Orthorhombic Ag2Ni2O3 from first principles

The starting structure is that of Na2Mn2O3 (P212121), with Mn replaced by Ni, and Na replaced by Ag.

Method
VASP relaxed the atoms and the lattice in PBE+U, with PBE PAW potentials (O, Ni_pv, Ag), a 520 eV cutoff, Gaussian smearing of 0.05 eV, U = 6.2 eV on Ni d and 4×4×3 k-points along the computed cell's own vectors. r2SCAN was run once at that geometry, with no U, from the same starting spins. The spins are collinear and spin–orbit coupling is left out, so no moment has an orbital part. An atom's moment is the part within a sphere round it, so the atoms' moments needn't add up to the cell's. In a test, such moments on V to Ni lay typically 0.2 to 0.4 μB from measured ordered moments. In a test, a search of spin orders like the one below ended with antiparallel spins for three in four known antiferromagnets, and with parallel ones for seven in eight ferromagnets.

Computing times, on virtual CPUs of a shared server
Method | k-points | Work | Runs | Total CPU time
PBE+U (VASP) | 4×4×3 | 1 cell of 28 atoms, relaxed | 8 | 22 h
r2SCAN (VASP) | 4×4×3 | 1 cell of 28 atoms, fixed geometry | 1 | 2.9 h
A total includes any relaxation, mostly from another method's geometry, and further runs for band edges, spin states, other properties or references, whose cells and meshes can differ.

The atoms moved far, or the cell changed much in shape, as it relaxed. So its bonds may not be those of the starting structure. The PBE+U formation energy is against the pure elements, each relaxed by the same method but with no U on Ni. It includes the fitted corrections of Wang et al. (2021) that the Materials Project uses: −0.687 eV for each O and −2.541 eV for each Ni. In a test on known compounds, such values lay typically 0.05 eV per atom from measured enthalpies, and over 0.18 in one case of ten. It doesn't show whether the crystal is stable against other compounds.

Results
Property | Method and value
Net spin moment of the 28-atom cell | PBE+U gives 0.00 μB, r2SCAN gives 0.00 μB
Formation energy | PBE+U gives −0.625 eV/atom
Volume | PBE+U gives 14.03 Å³ per atom

In PBE+U the state given has antiparallel spins that cancel, and a gap at the computed k-points. Its spins started with sizes of 3 μB on Ni. The crystal was first relaxed from a start with parallel spins, and two other patterns of signs were then tried at that geometry. The lower lay 11 meV per atom of Ni below the first state, so it was relaxed in its turn and is the one given. The first had parallel spins, with a net moment of 16.00 μB for this cell. An order that wasn't tried may lie lower. The relaxation kept the symmetry of the atoms and their starting spins. Any distortions of under 0.02 Å were then averaged out.

Structure
The crystal is orthorhombic, P212121 (No. 19), with a = 6.217 Å, b = 6.593 Å, c = 9.585 Å. These and the sites are of the conventional cell, and the computed one has 28 atoms.

Element | Site | Position | Spin moment in PBE+U (μB) | Spin moment in r2SCAN (μB)
O | 4a | 0.1207, 0.1684, 0.6024 | 0.00 | −0.01
O | 4a | 0.0506, 0.5036, 0.1904 | −0.01 | −0.03
O | 4a | 0.7254, 0.2777, 0.0602 | 0.01 | 0.03
Ni | 4a | 0.4959, 0.0813, 0.0068 | 1.76 | 1.59
Ni | 4a | 0.1495, 0.7860, 0.2423 | −1.78 | −1.61
Ag | 4a | 0.3240, 0.3627, 0.2797 | 0.01 | 0.01
Ag | 4a | 0.4741, 0.0472, 0.4533 | 0.00 | 0.00